Relaxed structures from a DFT study of P on S's site in CdS (F-43m)

They can include metastable forms and reference structures, such as a clean host or a free molecule. Learned potentials proposed many of the starting structures, and made any amorphous part.

A periodic cell (Cd27PS26, charge -1), relaxed in DD-RSH-CAM:
54
Lattice="-8.8163 0 8.8163 0 8.8163 8.8163 -8.8163 8.8163 0" pbc="T T T"
Cd -5.875 2.947 2.938
Cd -8.82 5.899 2.942
Cd -11.735 8.82 2.939
S -4.406 4.407 4.408
S -7.34 7.328 4.422
S -10.3 10.288 4.426
Cd -8.816 2.944 5.899
Cd -2.937 2.948 5.875
Cd -11.754 5.88 5.876
Cd -5.877 5.884 5.875
Cd -14.689 8.819 5.893
Cd -8.816 8.819 5.859
S -7.334 4.421 7.33
S -10.279 7.342 7.35
S -4.404 7.345 7.344
S -13.202 10.288 7.326
S -7.345 10.284 7.346
S -10.283 13.224 7.346
Cd -11.731 2.944 8.815
Cd -14.687 5.9 8.81
Cd -8.813 5.861 8.816
Cd -2.935 5.887 8.815
Cd -11.771 8.819 8.812
Cd -5.871 8.822 8.813
Cd -8.815 11.764 8.815
Cd -17.587 8.863 8.859
Cd -14.73 11.719 8.853
S -10.298 4.421 10.295
S -13.205 7.327 10.29
S -7.344 7.346 10.286
P -16.161 10.291 10.285
S -10.285 10.284 10.284
S -4.404 10.284 10.288
S -13.204 13.24 10.275
S -7.343 13.226 10.286
S -10.298 16.146 10.282
Cd -14.736 8.86 11.709
Cd -17.59 11.72 11.715
Cd -11.754 5.884 11.753
Cd -8.817 8.823 11.757
Cd -11.776 11.762 11.755
Cd -14.691 14.679 11.753
S -10.284 7.345 13.225
S -13.208 10.273 13.237
S -7.342 10.284 13.226
S -16.168 13.24 13.241
S -10.282 13.215 13.225
S -13.223 16.16 13.221
Cd -8.813 5.886 14.694
Cd -11.752 8.828 14.693
Cd -14.689 11.761 14.671
S -16.164 16.146 16.148
S -10.295 10.274 16.152
S -13.221 13.215 16.165

A periodic cell (Cd27PS26, net moment 1 μB), relaxed in DD-RSH-CAM:
54
Lattice="-8.8163 0 8.8163 0 8.8163 8.8163 -8.8163 8.8163 0" pbc="T T T"
Cd -2.923 0.008 2.918
Cd -2.94 5.872 2.947
Cd -5.876 8.79 2.954
S -4.398 4.379 4.412
S -7.351 7.313 4.428
S -10.232 10.303 4.359
Cd -5.89 0.008 5.886
Cd -11.752 5.882 5.877
Cd -5.86 5.873 5.871
Cd -0.011 5.872 5.879
Cd -8.8 8.823 5.867
Cd -2.936 8.803 5.875
Cd -11.753 11.728 5.876
S -7.382 4.436 7.323
S -4.407 7.331 7.349
S -10.301 7.378 7.333
S -7.34 10.282 7.347
S -10.289 13.196 7.34
S -13.272 10.305 7.395
Cd -5.913 3.063 8.838
Cd -14.688 5.876 8.813
Cd -8.831 5.923 8.8
Cd -2.933 5.872 8.803
Cd -11.768 8.825 8.832
Cd -5.872 8.82 8.813
Cd -8.81 11.755 8.819
Cd -8.815 17.61 8.798
S -10.296 4.427 10.253
S -13.209 7.319 10.286
S -7.343 7.349 10.286
P -16.159 10.206 10.284
S -10.283 10.283 10.289
S -4.404 10.284 10.282
S -13.206 13.246 10.317
S -7.345 13.218 10.284
S -10.296 16.136 10.283
Cd -8.777 3.063 11.734
Cd -5.881 11.756 11.748
Cd -5.856 5.924 11.769
Cd -8.817 8.82 11.757
Cd -11.756 11.745 11.771
Cd -8.819 14.692 11.755
S -10.28 7.33 13.22
S -13.208 10.264 13.238
S -7.347 10.283 13.224
S -10.29 13.222 13.226
S -16.118 13.251 13.247
S -13.202 16.195 13.239
Cd -14.669 11.744 14.695
Cd -8.835 11.747 14.689
S -10.296 10.265 16.147
S -16.154 16.13 16.142
S -13.214 13.222 16.16
Cd -11.75 11.745 17.613

A periodic cell (Cd27PS26, charge +1, net moment 2 μB), relaxed in DD-RSH-CAM:
54
Lattice="-8.8163 0 8.8163 0 8.8163 8.8163 -8.8163 8.8163 0" pbc="T T T"
Cd -5.889 5.897 0.022
Cd -8.792 5.898 2.923
Cd -2.943 5.876 2.943
Cd -0.136 3.063 3.063
Cd -5.766 8.817 3.059
S -4.399 4.388 4.411
S -7.325 7.348 4.414
S -10.28 10.25 4.409
Cd -11.752 5.883 5.877
Cd -5.865 5.875 5.869
Cd -8.792 8.803 5.899
Cd -2.934 8.768 5.878
Cd -11.749 11.76 5.88
Cd -5.865 11.755 5.91
Cd -8.816 14.69 5.887
S -7.371 4.405 7.335
S -10.284 7.345 7.35
S -13.222 10.251 7.347
S -10.282 13.209 7.349
S -4.409 7.32 7.36
S -7.342 10.279 7.35
Cd -5.761 3.062 8.669
Cd -8.811 5.903 8.818
Cd -11.735 8.806 8.84
Cd -5.877 8.82 8.816
Cd -8.808 11.752 8.822
Cd -2.975 11.763 8.806
Cd -11.742 14.691 8.816
S -10.286 4.4 10.262
S -7.344 7.343 10.285
S -13.223 7.353 10.309
P -16.139 10.189 10.303
S -10.28 10.28 10.287
S -4.408 10.28 10.284
S -13.228 13.204 10.298
S -7.345 13.22 10.285
S -10.267 16.179 10.267
Cd -5.882 5.897 11.746
Cd -2.957 8.807 11.734
Cd -5.88 11.755 11.749
Cd -8.814 8.82 11.752
Cd -11.725 11.754 11.761
S -10.27 7.32 13.218
S -7.345 10.279 13.221
S -16.142 13.208 13.223
S -10.276 13.255 13.202
S -13.224 16.154 13.217
S -13.166 10.31 13.281
Cd -8.825 11.765 14.649
Cd -5.892 8.806 14.668
S -10.336 10.324 16.106
S -13.239 13.255 16.174
S -16.174 16.175 16.171
Cd -8.932 8.827 17.502
